Crystal record: WTiSi2 (Pm)

The starting structure is that of TiSi (Pnma), with 1/2 of the Ti replaced by W in one ordered arrangement.

How was it computed?
We optimised the atoms and lattice with plane-wave PBEsol in VASP, keeping the symmetry. For comparison we relaxed it with the machine-learned potential PET-MAD-S 1.6.

Computing times, on virtual CPUs of a shared server
Method | k-points | One run
PBEsol (VASP) | 7×8×3 | 3.3 min on 8 CPUs
PET-MAD-S 1.6 | n/a | 1.1 s on 1 CPU
One run is the wall time to compute the 16-atom cell from scratch, at fixed geometry with those k-points, plus any analysis of its bands, orbitals and charges, which differs between methods.

The density of states is a broadened average over interpolated bands, and can be 20% or more from the value at the Fermi level itself. The k-mesh alone can make changes of about 3% in the density of states, so its trend here is hardly resolved.

Where are the atoms?
Monoclinic, Pm (No. 6), with a = 4.812 Å, b = 3.997 Å, c = 11.858 Å, β = 90.6°
Si 1b (0.858, 1/2, 0.7233), 1a (0.140, 0, 0.7807), 1a (0.354, 0, 0.5225), 1b (0.653, 1/2, 0.9817), 1b (0.849, 1/2, 0.2215), 1a (0.153, 0, 0.2637), 1a (0.342, 0, 0.0207), 1b (0.656, 1/2, 0.4856)
Ti 1b (0.359, 1/2, 0.6673), 1a (0.637, 0, 0.8383), 1a (0.648, 0, 0.3372), 1b (0.144, 1/2, 0.4076)
W 1a (0.862, 0, 0.5925), 1b (0.145, 1/2, 0.9130), 1b (0.352, 1/2, 0.1573), 1a (0.848, 0, 0.0872)

What is known of its stability?
At 0 K, PET-MAD-S 1.6 finds it unstable, with imaginary vibration in a supercell of 64 atoms (down to 104i cm⁻¹).

What does the calculation predict?
Formation energy (eV/atom): PBEsol gives −0.458, PET-MAD-S 1.6 gives −0.397
Volume per atom (Å³): PBEsol gives 14.25, PET-MAD-S 1.6 gives 14.32
Bulk modulus (GPa): PET-MAD-S 1.6 gives 181
Density of states within 0.4 eV of E_F (states/eV per atom): PBEsol gives 0.56

It has no band gap in PBEsol, and the states at the Fermi level are mainly W d and Ti d.